Relaxed structures: Ga4Se3S

In Ga4Se3S, one Se atom in 12 (site 3 of 3) was replaced by As, Br or I. All runs used one cell of 32 atoms, in which the atoms and the lattice relaxed.

Ga4Se3S (Pm), relaxed in r2SCAN+D3(BJ) (VASP):
{"group": "Pm", "cell": {"a": 6.425, "b": 3.71, "c": 8.244, "beta": 104.97}, "sites": [["Ga", "1a", 0, 0, 0.9858], ["Ga", "1a", 0.8948, 0, 0.6808], ["Ga", "1b", 0.3933, 0.5, 0.6825], ["Ga", "1b", 0.4909, 0.5, 0.9878], ["S", "1a", 0.3707, 0, 0.1154], ["Se", "1a", 0.1794, 0, 0.5337], ["Se", "1b", 0.6776, 0.5, 0.5348], ["Se", "1b", 0.8777, 0.5, 0.133]]}

Ga4Se3S (Pm), relaxed in PBE+D3(BJ) (GPAW):
{"group": "Pm", "cell": {"a": 6.472, "b": 3.738, "c": 8.169, "beta": 105.25}, "sites": [["Ga", "1a", 0.0007, 0, 0.9887], ["Ga", "1a", 0.8935, 0, 0.6777], ["Ga", "1b", 0.3923, 0.5, 0.6797], ["Ga", "1b", 0.4924, 0.5, 0.9908], ["S", "1a", 0.3736, 0, 0.1233], ["Se", "1a", 0.1769, 0, 0.5259], ["Se", "1b", 0.6746, 0.5, 0.5268], ["Se", "1b", 0.8805, 0.5, 0.1409]]}

As substituting for Se (site 3 of 3) in Ga4Se3S (Pm), 1 in 12, spin-polarized, relaxed in r2SCAN+D3(BJ) (VASP):
32
Lattice="-4.302 0 -7.7798 6.462 7.4648 -0.0052 6.462 -7.4648 -0.0052" pbc="T T T"
Ga 2.12 -3.726 -7.662
Ga -1.041 -1.866 -7.724
Ga 5.421 -1.867 -7.729
Ga 2.131 0.003 -7.732
Ga 8.582 -0.006 -7.667
Ga -1.034 1.866 -7.672
Ga 5.416 1.866 -7.73
Ga 2.131 3.729 -7.732
Ga -1.072 -1.855 -5.293
Ga 5.39 -1.877 -5.298
Ga 2.17 0.002 -5.307
Ga 5.391 1.866 -5.297
Ga 2.17 3.73 -5.307
Ga 2.187 -3.796 -5.21
Ga 8.649 0.064 -5.215
Ga -1.144 1.866 -5.224
Se 6.494 -3.727 -4.162
Se 3.241 -1.849 -4.158
Se 0.032 -0.006 -4.157
Se 6.439 -0.011 -4.154
Se 3.238 1.866 -4.151
Se 6.439 3.744 -4.154
Se 3.241 5.582 -4.158
As 3.242 -5.599 -4.041
Se 1.068 -1.854 -1.076
Se 7.53 -1.878 -1.081
Se 7.542 1.866 -1.112
Se 1.068 1.866 -1.031
S 4.312 -3.735 -0.936
S 4.305 0.004 -0.937
S 10.774 0.003 -0.941
S 4.305 3.728 -0.937

As substituting for Se (site 3 of 3) in Ga4Se3S (Pm), 1 in 12, spin-polarized, relaxed in PBE+D3(BJ) (GPAW):
32
Lattice="-4.3401 0 -7.7242 6.5103 7.518 -0.0001 6.5103 -7.518 -0.0001" pbc="T T T"
Ga -1.056 -1.879 -7.693
Ga 5.454 -1.88 -7.693
Ga 2.144 0.002 -7.689
Ga 5.452 1.88 -7.686
Ga 2.144 3.757 -7.689
Ga 2.132 -3.751 -7.621
Ga 8.642 -0.008 -7.621
Ga -1.048 1.88 -7.637
Ga -1.086 -1.867 -5.24
Ga 5.424 -1.892 -5.24
Ga 2.179 0.002 -5.241
Ga -1.16 1.88 -5.163
Ga 5.428 1.88 -5.23
Ga 2.179 3.757 -5.241
Ga 2.199 -3.828 -5.146
Ga 8.709 0.069 -5.146
Se 6.534 -3.754 -4.068
Se 3.261 -1.865 -4.068
Se 0.023 -0.005 -4.068
Se 6.481 -0.014 -4.062
Se 3.256 1.88 -4.059
Se 6.481 3.773 -4.062
Se 3.261 5.624 -4.068
As 3.261 -5.639 -3.932
Se 7.605 1.88 -1.15
Se 1.078 -1.867 -1.126
Se 7.588 -1.892 -1.127
Se 1.078 1.88 -1.079
S 4.346 -3.765 -0.987
S 4.341 0.007 -0.986
S 10.856 0.006 -0.987
S 4.341 3.752 -0.986

Br substituting for Se (site 3 of 3) in Ga4Se3S (Pm), 1 in 12, relaxed in r2SCAN+D3(BJ) (VASP):
32
Lattice="-4.3044 0 -7.9203 6.4481 7.4351 0.0047 6.4481 -7.4351 0.0047" pbc="T T T"
Ga 2.103 -3.699 -7.86
Ga 8.551 -0.019 -7.855
Ga -1.011 1.859 -7.883
Ga -1.035 -1.862 -7.832
Ga 5.413 -1.856 -7.827
Ga 2.104 -0.004 -7.789
Ga 5.404 1.859 -7.821
Ga 2.104 3.722 -7.789
Ga -0.868 1.859 -5.457
Ga 2.029 -3.53 -5.443
Ga -1.081 -1.852 -5.393
Ga 5.367 -1.865 -5.388
Ga 8.477 -0.188 -5.438
Ga 2.136 0.005 -5.354
Ga 5.374 1.859 -5.388
Ga 2.136 3.712 -5.354
Br 3.215 -5.576 -4.281
Se 6.429 -3.711 -4.164
Se 3.229 -1.858 -4.17
Se -0.019 -0.007 -4.168
Se 6.425 -0.002 -4.175
Se 3.236 1.859 -4.188
Se 6.425 3.719 -4.175
Se 3.229 5.575 -4.17
Se 1.087 -1.873 -1.065
Se 7.535 -1.844 -1.061
Se 1.083 1.859 -1.044
Se 7.519 1.859 -1.031
S 4.295 -3.725 -0.934
S 4.314 -0.015 -0.933
S 10.743 0.008 -0.93
S 4.314 3.732 -0.933

Br substituting for Se (site 3 of 3) in Ga4Se3S (Pm), 1 in 12, relaxed in PBE+D3(BJ) (GPAW):
32
Lattice="-4.3411 0 -7.855 6.5023 7.4874 0.0051 6.5023 -7.4874 0.0051" pbc="T T T"
Ga 2.118 -3.723 -7.82
Ga -1.043 -1.875 -7.786
Ga 5.46 -1.869 -7.78
Ga 8.62 -0.021 -7.815
Ga -1.017 1.872 -7.844
Ga 5.448 1.872 -7.774
Ga 2.123 -0.006 -7.746
Ga 2.123 3.75 -7.746
Ga 2.036 -3.55 -5.377
Ga 8.538 -0.194 -5.371
Ga -0.873 1.872 -5.39
Ga -1.091 -1.866 -5.321
Ga 5.411 -1.877 -5.316
Ga 2.153 0.005 -5.287
Ga 5.418 1.872 -5.316
Ga 2.153 3.739 -5.287
Br 3.241 -5.616 -4.226
Se 6.485 -3.735 -4.065
Se 3.255 -1.869 -4.074
Se -0.017 -0.009 -4.07
Se 6.475 -0.001 -4.071
Se 3.261 1.872 -4.093
Se 6.475 3.745 -4.071
Se 3.255 5.613 -4.074
Se 1.101 -1.888 -1.115
Se 7.603 -1.855 -1.11
Se 1.095 1.872 -1.091
Se 7.584 1.872 -1.078
S 4.328 -3.751 -0.99
S 4.354 -0.017 -0.989
S 10.83 0.007 -0.985
S 4.354 3.761 -0.989

I substituting for Se (site 3 of 3) in Ga4Se3S (Pm), 1 in 12, relaxed in r2SCAN+D3(BJ) (VASP):
32
Lattice="-4.3059 0 -7.9459 6.4759 7.4684 -0.0092 6.4759 -7.4684 -0.0092" pbc="T T T"
Ga 2.121 -3.705 -7.892
Ga -1.03 -1.857 -7.866
Ga 5.446 -1.877 -7.875
Ga 8.597 -0.029 -7.901
Ga -0.988 1.867 -7.915
Ga 5.444 1.867 -7.862
Ga 2.121 -0.008 -7.842
Ga 2.121 3.742 -7.842
Ga 2.029 -3.515 -5.475
Ga 8.505 -0.219 -5.485
Ga -0.81 1.867 -5.487
Ga 5.397 -1.892 -5.433
Ga -1.079 -1.843 -5.424
Ga 2.173 0.01 -5.412
Ga 5.414 1.867 -5.428
Ga 2.173 3.724 -5.412
Se 6.508 -3.72 -4.216
Se 3.259 -1.844 -4.218
Se 0.033 -0.014 -4.207
Se 6.443 -0.019 -4.227
Se 3.264 1.867 -4.244
Se 6.443 3.753 -4.227
Se 3.259 5.579 -4.218
I 3.247 -5.601 -4.126
Se 1.083 -1.88 -1.071
Se 7.559 -1.854 -1.08
Se 1.078 1.867 -1.015
Se 7.544 1.867 -1.039
S 4.305 -3.734 -0.927
S 4.327 -0.014 -0.949
S 10.781 -0.001 -0.936
S 4.327 3.749 -0.949

I substituting for Se (site 3 of 3) in Ga4Se3S (Pm), 1 in 12, relaxed in PBE+D3(BJ) (GPAW):
32
Lattice="-4.3492 0 -7.8777 6.5335 7.5272 -0.0051 6.5335 -7.5272 -0.0051" pbc="T T T"
Ga 2.134 -3.733 -7.853
Ga 8.667 -0.031 -7.858
Ga -1.043 -1.873 -7.817
Ga 5.491 -1.891 -7.822
Ga 2.14 -0.01 -7.787
Ga 5.487 1.882 -7.805
Ga 2.14 3.773 -7.787
Ga 2.028 -3.53 -5.411
Ga 5.442 -1.905 -5.354
Ga 8.561 -0.233 -5.416
Ga -0.806 1.882 -5.425
Ga -1.092 -1.858 -5.349
Ga 2.185 0.009 -5.328
Ga 5.458 1.882 -5.345
Ga 2.185 3.755 -5.328
I 3.273 -5.645 -4.088
Se 6.559 -3.748 -4.106
Se 3.284 -1.862 -4.115
Se 0.026 -0.016 -4.101
Se 6.493 -0.018 -4.115
Se 3.286 1.882 -4.138
Se 6.493 3.782 -4.115
Se 3.284 5.625 -4.115
Se 1.098 -1.899 -1.118
Se 7.632 -1.865 -1.123
Se 1.093 1.882 -1.061
Se 7.613 1.882 -1.074
S 4.34 -3.764 -0.98
S 4.375 -0.02 -1.002
S 10.874 0 -0.985
S 4.375 3.783 -1.002
Ga 3.355 1.882 -0.003
